Tetragonal LaYNb4Ru6 from first principles

LaYNb4Ru6 was derived from YNb2Ru3 (P4/mmm) by replacing 50% of the Y by La in an ordered pattern.

How was it computed?
The DFT code relaxed the cell in r2SCAN, with the DFT code's soft PAW datasets, plane waves to 500 eV, Gaussian smearing of 0.1 eV. A copy was also relaxed with the hybrid HSE06 and PBEsol.

Computing times, on virtual CPUs of a shared AMD EPYC server
Method | k-points | One run
r2SCAN | 7×7×7 | 87 s on 1 CPU
PBEsol | 7×7×7 | 52 s on 1 CPU
r2SCAN+SOC | 7×7×7 | 60 s on 4 CPUs
HSE06 | 7×7×7 | 36 s on 16 CPUs
One run is the wall time to compute the 12-atom cell from scratch, at fixed geometry with those k-points, plus any analysis of its bands, orbitals and charges, which differs between methods.

HSE06 tends to make a metal's bands too wide and its moments too large, so a GGA is often nearer to measurement. The density of states is a broadened average over interpolated bands, and can be 20% or more from the value at the Fermi level itself.

Where are the atoms?
The crystal is tetragonal (I4/mmm). Its primitive cell in fractional coordinates:
a, b, c = 4.474, 4.474, 11.042 Å; α, β, γ = 101.69°, 101.69°, 90°
La 0 0 0
Y 0.5 0.5 0
Nb 0.1718 0.1718 0.3435
Nb 0.6714 0.6714 0.3428
Nb 0.3286 0.3286 0.6572
Nb 0.8282 0.8282 0.6565
Ru 0.25 0.75 0.5
Ru 0.75 0.25 0.5
Ru 0.1068 0.6068 0.2135
Ru 0.6068 0.1068 0.2135
Ru 0.3932 0.8932 0.7865
Ru 0.8932 0.3932 0.7865

What does the calculation predict?
Formation energy (eV/atom): r2SCAN gives −0.297, HSE06 gives −0.412, PBEsol gives −0.220
Volume per atom (Å³): r2SCAN gives 17.65, HSE06 gives 17.49, PBEsol gives 17.17
Bulk modulus (GPa): HSE06 gives 176, PBEsol gives 169
Density of states within 0.4 eV of E_F (states/eV per atom): r2SCAN gives 0.64, HSE06 gives 0.44, PBEsol gives 0.75

It has no band gap in r2SCAN, and the states at the Fermi level are mainly Ru d and Nb d. It has none in HSE06 either.

What is known of its stability?
At 0 K, r2SCAN finds no imaginary vibration at the zone centre, though the machine-learned potential MACE-MPA-0 finds a vibration that is very soft or unstable. Its r2SCAN energy of mixing from YNb2Ru3 and LaNb2Ru3 in the P4/mmm structure is +17 meV/atom.